Relaxed structures: Cd5S2Se2Te

Films of Cd5S2Se2Te with (100) faces were cut to different thicknesses. Each has the bulk's composition, and bare surfaces. Indices refer to the conventional cell of the ordered crystal (Imm2). The in-plane lattice was held at the bulk's, and all atoms relaxed.

The (100) surface of Cd5S2Se2Te (Imm2), 4.3 Å film, relaxed in PBEsol (VASP):
20
Lattice="6.0335 0 0 0 21.5132 0 0 0 15.1446" pbc="T T F"
Te 4.309 10.757 5.94
Se 4.308 2.164 6.313
Se 4.308 19.349 6.313
S 4.282 6.397 6.421
S 4.282 15.117 6.421
Cd 3.237 8.519 7.159
Cd 3.237 12.994 7.159
Cd 3.306 0 7.347
Cd 3.221 4.318 7.251
Cd 3.221 17.195 7.251
Cd 0.289 10.757 7.798
Cd 0.204 6.439 7.894
Cd 0.204 15.075 7.894
Cd 0.22 2.237 7.986
Cd 0.22 19.276 7.986
S 1.265 4.36 8.723
S 1.265 17.153 8.723
Se 1.291 8.593 8.831
Se 1.291 12.921 8.831
Te 1.292 0 9.205

The (100) surface of Cd5S2Se2Te (Imm2), 6.4 Å film, relaxed in PBEsol (VASP):
30
Lattice="6.0335 0 0 0 21.5132 0 0 0 17.2891" pbc="T T F"
Te 4.575 10.757 6.121
Se 4.547 2.26 6.295
Se 4.547 19.254 6.295
S 4.445 6.371 6.474
S 4.445 15.142 6.474
Cd 3.439 0 6.846
Cd 3.26 8.485 6.917
Cd 3.26 13.029 6.917
Cd 3.167 4.323 6.976
Cd 3.167 17.19 6.976
Te 1.335 0 8.645
Cd 5.769 2.317 8.645
S 1.3 4.35 8.645
Cd 5.753 6.383 8.645
Se 1.303 8.537 8.645
Cd 5.838 10.757 8.645
Se 1.303 12.976 8.645
Cd 5.753 15.13 8.645
S 1.3 17.163 8.645
Cd 5.769 19.196 8.645
Cd 3.167 4.323 10.314
Cd 3.167 17.19 10.314
Cd 3.439 0 10.443
Cd 3.26 8.485 10.372
Cd 3.26 13.029 10.372
S 4.445 6.371 10.815
S 4.445 15.142 10.815
Se 4.547 2.26 10.994
Se 4.547 19.254 10.994
Te 4.575 10.757 11.168

The (100) surface of Cd5S2Se2Te (Imm2), 8.6 Å film, relaxed in PBEsol (VASP):
40
Lattice="6.0335 0 0 0 21.5132 0 0 0 19.4337" pbc="T T F"
Te 4.518 10.757 5.971
Se 4.516 2.271 6.267
Se 4.516 19.243 6.267
S 4.438 6.352 6.458
S 4.438 15.161 6.458
Cd 3.505 0 6.967
Cd 3.337 8.492 7.003
Cd 3.337 13.022 7.003
Cd 3.212 4.318 7.15
Cd 3.212 17.195 7.15
Cd 6.014 10.757 8.32
Cd 5.894 2.314 8.485
Cd 5.856 6.391 8.504
Cd 5.856 15.122 8.504
Cd 5.894 19.199 8.485
Se 1.38 8.53 8.706
Se 1.38 12.983 8.706
Te 1.412 0 8.758
S 1.352 4.361 8.784
S 1.352 17.152 8.784
S 4.369 6.396 10.649
S 4.369 15.117 10.649
Se 4.397 2.227 10.728
Te 4.429 10.757 10.676
Se 4.397 19.287 10.728
Cd 2.839 4.366 10.93
Cd 2.877 8.443 10.949
Cd 2.877 13.071 10.949
Cd 2.839 17.147 10.93
Cd 2.997 0 11.114
Cd 0.196 6.439 12.283
Cd 0.196 15.074 12.283
Cd 0.32 2.265 12.431
Cd 0.32 19.248 12.431
Cd 0.488 10.757 12.467
S 1.421 4.405 12.976
S 1.421 17.109 12.976
Se 1.5 8.486 13.166
Se 1.5 13.027 13.166
Te 1.501 0 13.463
